Relaxed structures: VTaC2

In VTaC2, every V atom was replaced by Ti or Nb. Each began in the structure of VTaC2, and the atoms and the lattice relaxed within its symmetry.

VTaC2 (P4/mmm), relaxed in optB86b-vdW (VASP):
{"group": "P4/mmm", "cell": {"a": 3.071, "c": 4.321}, "sites": [["C", "1b", 0, 0, 0.5], ["C", "1c", 0.5, 0.5, 0], ["Ta", "1a", 0, 0, 0], ["V", "1d", 0.5, 0.5, 0.5]]}

TiTaC2 (P4/mmm), relaxed in optB86b-vdW (VASP):
{"group": "P4/mmm", "cell": {"a": 3.113, "c": 4.394}, "sites": [["C", "1b", 0, 0, 0.5], ["C", "1c", 0.5, 0.5, 0], ["Ta", "1a", 0, 0, 0], ["Ti", "1d", 0.5, 0.5, 0.5]]}

NbTaC2 (P4/mmm), relaxed in optB86b-vdW (VASP):
{"group": "P4/mmm", "cell": {"a": 3.161, "c": 4.467}, "sites": [["C", "1b", 0, 0, 0.5], ["C", "1c", 0.5, 0.5, 0], ["Nb", "1d", 0.5, 0.5, 0.5], ["Ta", "1a", 0, 0, 0]]}

NbTaC2 (P4/mmm), held on the lattice of VTaC2, relaxed in PBE (GPAW):
{"group": "P4/mmm", "cell": {"a": 3.084, "c": 4.338}, "sites": [["C", "1b", 0, 0, 0.5], ["C", "1c", 0.5, 0.5, 0], ["Nb", "1d", 0.5, 0.5, 0.5], ["Ta", "1a", 0, 0, 0]]}

NbTaC2 (P4/mmm), held on the lattice of VTaC2, relaxed in optB86b-vdW (VASP):
{"group": "P4/mmm", "cell": {"a": 3.071, "c": 4.321}, "sites": [["C", "1b", 0, 0, 0.5], ["C", "1c", 0.5, 0.5, 0], ["Nb", "1d", 0.5, 0.5, 0.5], ["Ta", "1a", 0, 0, 0]]}

NbTaC2 (P4/mmm), held on the lattice of VTaC2, relaxed in r2SCAN (VASP):
{"group": "P4/mmm", "cell": {"a": 3.074, "c": 4.323}, "sites": [["C", "1b", 0, 0, 0.5], ["C", "1c", 0.5, 0.5, 0], ["Nb", "1d", 0.5, 0.5, 0.5], ["Ta", "1a", 0, 0, 0]]}
